Crystal record: Ru2Cu3Al5 (C2/m)

The starting structure is that of AlCu (Pm-3m), with 2/5 of the Cu replaced by Ru in one ordered arrangement.

How was it computed?
Structure relaxed by PBEsol in a DFT program. Relaxed separately: the machine-learned potential MACE-MPA-0.

Computing times, on virtual CPUs of a shared Intel Xeon (Granite Rapids) server
Method | k-points | One run
PBEsol | 9×9×7 | 1.9 min on 4 CPUs
r2SCAN | 9×9×7 | 3.7 min on 2 CPUs
MACE-MPA-0 | n/a | under 1 s on 1 CPU
One run is the wall time to compute the 10-atom cell from scratch, at fixed geometry with those k-points, plus any analysis of its bands, orbitals and charges, which differs between methods.

The density of states is a broadened average over interpolated bands, and can be 20% or more from the value at the Fermi level itself.

What does the calculation predict?
Formation energy (eV/atom): PBEsol gives −0.450, MACE-MPA-0 gives −0.463
Volume per atom (Å³): PBEsol gives 13.02, MACE-MPA-0 gives 13.33
Bulk modulus (GPa): PBEsol gives 162, MACE-MPA-0 gives 156
Density of states at E_F (states/eV per atom): PBEsol gives 0.38
Shear modulus (GPa): PBEsol gives 79, MACE-MPA-0 gives 67
Highest phonon at Γ (cm⁻¹): PBEsol gives 373, MACE-MPA-0 gives 358

It has no band gap in PBEsol.

What is known of its stability?
At 0 K, PBEsol finds no imaginary vibration at the zone centre.

Where are the atoms?
data_Ru2Cu3Al5
_symmetry_space_group_name_H-M 'C2/m'
_symmetry_Int_Tables_number 12
_cell_length_a 12.543
_cell_length_b 4.202
_cell_length_c 5.109
_cell_angle_alpha 90
_cell_angle_beta 104.8
_cell_angle_gamma 90
loop_
_atom_site_label
_atom_site_fract_x
_atom_site_fract_y
_atom_site_fract_z
Al1 0 0 0
Al2 0.3985 0 0.593
Al3 0.7979 0 0.2006
Cu1 0.3928 0 0.0903
Cu2 0 0 0.5
Ru1 0.1928 0 0.2977